Relaxed structures: W2CoB2

Films of W2CoB2 with (100) faces were cut to different thicknesses. Each has the bulk's composition, and bare surfaces. The in-plane lattice was held at the bulk's, and all atoms relaxed.

The (100) surface of W2CoB2 (Immm), 4.7 Å film, relaxed in PBEsol (VASP):
15
Lattice="4.5285 0 0 0 7.0484 0 0 0 16.1613" pbc="T T F"
Co 2.264 3.524 6.538
B 1.357 0 6.576
B 3.171 0 6.576
W 0 2.063 6.629
W 0 4.985 6.629
Co 0 0 8.081
W 2.264 1.459 8.081
B 0.934 3.524 8.081
B 3.595 3.524 8.081
W 2.264 5.589 8.081
W 0 2.063 9.533
W 0 4.985 9.533
B 1.357 0 9.585
B 3.171 0 9.585
Co 2.264 3.524 9.623

The (100) surface of W2CoB2 (Immm), 6.3 Å film, relaxed in PBEsol (VASP):
20
Lattice="4.5285 0 0 0 7.0484 0 0 0 17.742" pbc="T T F"
Co 2.264 3.524 6.54
B 0.898 0 6.577
B 3.63 0 6.577
W 0 2.092 6.606
W 0 4.956 6.606
W 2.264 1.395 7.903
W 2.264 5.653 7.903
B 0.883 3.524 8.037
B 3.646 3.524 8.037
Co 0 0 8.351
Co 2.264 3.524 9.391
B 1.382 0 9.705
B 3.147 0 9.705
W 0 2.129 9.839
W 0 4.92 9.839
W 2.264 1.432 11.137
W 2.264 5.616 11.137
Co 0 0 11.202
B 1.366 3.524 11.165
B 3.162 3.524 11.165

The (100) surface of W2CoB2 (Immm), 7.9 Å film, relaxed in PBEsol (VASP):
25
Lattice="4.5285 0 0 0 7.0484 0 0 0 19.3227" pbc="T T F"
Co 2.264 3.524 6.504
B 0.897 0 6.582
B 3.631 0 6.582
W 0 2.108 6.646
W 0 4.941 6.646
W 2.264 1.393 7.931
W 2.264 5.655 7.931
B 0.98 3.524 8.074
B 3.549 3.524 8.074
Co 0 0 8.359
B 1.443 0 9.661
B 3.086 0 9.661
W 0 2.13 9.661
Co 2.264 3.524 9.661
W 0 4.918 9.661
Co 0 0 10.964
B 0.98 3.524 11.248
B 3.549 3.524 11.248
W 2.264 1.393 11.391
W 2.264 5.655 11.391
B 0.897 0 12.741
B 3.631 0 12.741
W 0 2.108 12.677
W 0 4.941 12.677
Co 2.264 3.524 12.819

The (100) surface of W2CoB2 (Immm), 9.5 Å film, relaxed in PBEsol (VASP):
30
Lattice="4.5285 0 0 0 7.0484 0 0 0 20.9034" pbc="T T F"
Co 2.264 3.524 6.509
B 0.896 0 6.554
B 3.632 0 6.554
W 0 2.122 6.621
W 0 4.926 6.621
W 2.264 1.389 7.889
W 2.264 5.66 7.889
B 0.959 3.524 8.08
B 3.57 3.524 8.08
Co 0 0 8.318
Co 2.264 3.524 9.631
B 1.387 0 9.693
B 3.142 0 9.693
W 0 2.086 9.669
W 0 4.962 9.669
W 2.264 1.438 11.234
B 0.877 3.524 11.21
B 3.651 3.524 11.21
W 2.264 5.61 11.234
Co 0 0 11.272
Co 2.264 3.524 12.586
B 1.305 0 12.823
B 3.223 0 12.823
W 0 2.135 13.015
W 0 4.913 13.015
W 2.264 1.402 14.282
B 1.368 3.524 14.349
B 3.161 3.524 14.349
W 2.264 5.647 14.282
Co 0 0 14.395
